Relaxed structures: Cd2Zn5S5Se2

In Cd2Zn5S5Se2, every Cd atom was replaced by Be, Mg, Hg or Pb. Each began in the structure of Cd2Zn5S5Se2, and the atoms and the lattice relaxed within its symmetry.

Cd2Zn5S5Se2 (R3m), relaxed in PBEsol (VASP):
{"group": "R3m", "cell": {"a": 3.931, "c": 67.952}, "sites": [["Cd", "3a", 0, 0, 0.5705], ["Cd", "3a", 0, 0, 0.7149], ["S", "3a", 0, 0, 0.0334], ["S", "3a", 0, 0, 0.1781], ["S", "3a", 0, 0, 0.3225], ["S", "3a", 0, 0, 0.7519], ["S", "3a", 0, 0, 0.8891], ["Se", "3a", 0, 0, 0.4647], ["Se", "3a", 0, 0, 0.609], ["Zn", "3a", 0, 0, 0.1441], ["Zn", "3a", 0, 0, 0.2884], ["Zn", "3a", 0, 0, 0.4289], ["Zn", "3a", 0, 0, 0.855], ["Zn", "3a", 0, 0, 0.9994]]}

Be2Zn5S5Se2 (R3m), relaxed in PBEsol (VASP):
{"group": "R3m", "cell": {"a": 3.744, "c": 64.594}, "sites": [["Be", "3a", 0, 0, 0.2864], ["Be", "3a", 0, 0, 0.4292], ["S", "3a", 0, 0, 0.1049], ["S", "3a", 0, 0, 0.2542], ["S", "3a", 0, 0, 0.6775], ["S", "3a", 0, 0, 0.8201], ["S", "3a", 0, 0, 0.9623], ["Se", "3a", 0, 0, 0.3949], ["Se", "3a", 0, 0, 0.5376], ["Zn", "3a", 0, 0, 0.1408], ["Zn", "3a", 0, 0, 0.5751], ["Zn", "3a", 0, 0, 0.7131], ["Zn", "3a", 0, 0, 0.8557], ["Zn", "3a", 0, 0, 0.9982]]}

Mg2Zn5S5Se2 (R3m), relaxed in PBEsol (VASP):
{"group": "R3m", "cell": {"a": 3.901, "c": 67.114}, "sites": [["Mg", "3a", 0, 0, 0.57], ["Mg", "3a", 0, 0, 0.7141], ["S", "3a", 0, 0, 0.0347], ["S", "3a", 0, 0, 0.1786], ["S", "3a", 0, 0, 0.3227], ["S", "3a", 0, 0, 0.7506], ["S", "3a", 0, 0, 0.8905], ["Se", "3a", 0, 0, 0.4644], ["Se", "3a", 0, 0, 0.6083], ["Zn", "3a", 0, 0, 0], ["Zn", "3a", 0, 0, 0.144], ["Zn", "3a", 0, 0, 0.2882], ["Zn", "3a", 0, 0, 0.428], ["Zn", "3a", 0, 0, 0.8559]]}

Hg2Zn5S5Se2 (R3m), relaxed in PBEsol (VASP):
{"group": "R3m", "cell": {"a": 3.941, "c": 68.147}, "sites": [["Hg", "3a", 0, 0, 0.5709], ["Hg", "3a", 0, 0, 0.7154], ["S", "3a", 0, 0, 0.0331], ["S", "3a", 0, 0, 0.178], ["S", "3a", 0, 0, 0.3224], ["S", "3a", 0, 0, 0.7522], ["S", "3a", 0, 0, 0.8887], ["Se", "3a", 0, 0, 0.4648], ["Se", "3a", 0, 0, 0.6092], ["Zn", "3a", 0, 0, 0.144], ["Zn", "3a", 0, 0, 0.2884], ["Zn", "3a", 0, 0, 0.429], ["Zn", "3a", 0, 0, 0.8548], ["Zn", "3a", 0, 0, 0.9992]]}

Pb2Zn5S5Se2 (R3m), unstable to distortion according to a learned potential, relaxed in PBEsol (VASP):
{"group": "R3m", "cell": {"a": 3.92, "c": 74.581}, "sites": [["Pb", "3a", 0, 0, 0.2838], ["Pb", "3a", 0, 0, 0.4302], ["S", "3a", 0, 0, 0.1171], ["S", "3a", 0, 0, 0.2423], ["S", "3a", 0, 0, 0.6776], ["S", "3a", 0, 0, 0.824], ["S", "3a", 0, 0, 0.9707], ["Se", "3a", 0, 0, 0.3874], ["Se", "3a", 0, 0, 0.5334], ["Zn", "3a", 0, 0, 0.0026], ["Zn", "3a", 0, 0, 0.149], ["Zn", "3a", 0, 0, 0.5668], ["Zn", "3a", 0, 0, 0.7093], ["Zn", "3a", 0, 0, 0.8558]]}

Pb2Zn5S5Se2 (R3m), held on the lattice of Cd2Zn5S5Se2, relaxed in r2SCAN (VASP):
{"group": "R3m", "cell": {"a": 3.955, "c": 68.387}, "sites": [["Pb", "3a", 0, 0, 0.2832], ["Pb", "3a", 0, 0, 0.4299], ["S", "3a", 0, 0, 0.117], ["S", "3a", 0, 0, 0.2412], ["S", "3a", 0, 0, 0.6766], ["S", "3a", 0, 0, 0.8235], ["S", "3a", 0, 0, 0.9703], ["Se", "3a", 0, 0, 0.3866], ["Se", "3a", 0, 0, 0.5329], ["Zn", "3a", 0, 0, 0.0036], ["Zn", "3a", 0, 0, 0.1504], ["Zn", "3a", 0, 0, 0.5679], ["Zn", "3a", 0, 0, 0.7099], ["Zn", "3a", 0, 0, 0.8569]]}

Pb2Zn5S5Se2 (R3m), held on the lattice of Cd2Zn5S5Se2, relaxed in PBEsol (VASP):
{"group": "R3m", "cell": {"a": 3.931, "c": 67.952}, "sites": [["Pb", "3a", 0, 0, 0.5702], ["Pb", "3a", 0, 0, 0.7169], ["S", "3a", 0, 0, 0.0297], ["S", "3a", 0, 0, 0.1767], ["S", "3a", 0, 0, 0.3234], ["S", "3a", 0, 0, 0.7587], ["S", "3a", 0, 0, 0.8831], ["Se", "3a", 0, 0, 0.467], ["Se", "3a", 0, 0, 0.6133], ["Zn", "3a", 0, 0, 0.1432], ["Zn", "3a", 0, 0, 0.2901], ["Zn", "3a", 0, 0, 0.4319], ["Zn", "3a", 0, 0, 0.8496], ["Zn", "3a", 0, 0, 0.9962]]}
